ZrNiCu4 (F-43m)

This crystal was derived from ZrAuCu4 (F-43m) by replacing Au by Ni.

How was it computed?
The geometry is from r2SCAN (our DFT code, 500 eV cutoff) under symmetry constraints. Values from PBEsol (our DFT code) follow a separate relaxation.

Computing times, on virtual CPUs of a shared AMD EPYC server
Method | k-points | One run
r2SCAN (our DFT code) | 10×10×10 | 73 s on 1 CPU
PBEsol (our DFT code) | 10×10×10 | 46 s on 1 CPU
r2SCAN-L (VASP) | 10×10×10 | not given
TPSS (VASP) | 10×10×10 | not given
HSE06 (our DFT code) | 8×8×8 | 90 s on 6 CPUs
HISS (our DFT code) | 8×8×8 | 84 s on 6 CPUs
PBEsol+DMFT (w2dynamics) | 16×16×16 | not given
One run is the wall time to compute the 6-atom cell from scratch, at fixed geometry with those k-points, plus any analysis of its bands, orbitals and charges, which differs between methods. DMFT's k-points and times are for primitive cells, which can have fewer atoms, and one run covers its bands and all the iterations of its loop.

The properties listed below are for a state with no moment on Ni. The plasma energy is the unscreened one, from the bands' slopes on the Fermi surface, which was sampled on a fine grid of its own, and not on the k-mesh. It is not the plasmon's energy, which is shifted by transitions between bands. Among metals that have been measured, Drude fits to optical data mostly come within 10% of such values for simple and noble metals. They are up to about 40% lower for transition metals and their compounds, and lower still for strongly correlated ones. The resistivity is only the part that phonons cause in a perfect, ordered crystal, by the Boltzmann equation with harmonic phonons and no thermal expansion. In tests, half of 74 compounds measured 1.1 to 2 times r2SCAN's value, or 1.2 to 2.1 times PBEsol's, in part from their defects. A quarter measured more, carbides often several times as much, and a few about a third less than was computed.

What does the calculation predict?
Property | Method and value
Formation energy (eV/atom) | r2SCAN gives −0.164, PBEsol gives −0.177
Volume per atom (Å³) | r2SCAN gives 12.96, PBEsol gives 12.77
Resistivity from phonons at 300 K (mean over directions), in μΩ cm | r2SCAN gives 25.0, PBEsol gives 25.1
Drude plasma energy (mean over directions), in eV | r2SCAN gives 2.55, PBEsol gives 2.62

It has no band gap in r2SCAN. It has none in HSE06 or HISS either. In VASP, PBEsol gives a Drude plasma energy (mean over directions) of 2.50 eV (while in our DFT code it gives 2.62 eV). Dynamical mean-field theory (PBEsol+DMFT in w2dynamics; U = 8.5 eV and J = 0.93 eV on Ni d) describes the paramagnet at 600 K. Such results depend on U and J. The paramagnet is a Fermi liquid. It has a mass enhancement of 1.1 and no large unscreened d moment.

What is known of its stability?
At 0 K, r2SCAN finds no imaginary vibration in a supercell of 162 atoms.

Where are the atoms?
data_ZrNiCu4
_symmetry_space_group_name_H-M 'F-43m'
_symmetry_Int_Tables_number 216
_cell_length_a 6.776
_cell_length_b 6.776
_cell_length_c 6.776
_cell_angle_alpha 90
_cell_angle_beta 90
_cell_angle_gamma 90
loop_
_atom_site_label
_atom_site_fract_x
_atom_site_fract_y
_atom_site_fract_z
Cu1 0.124 0.124 0.624
Zr1 0 0 0
Ni1 0.25 0.25 0.25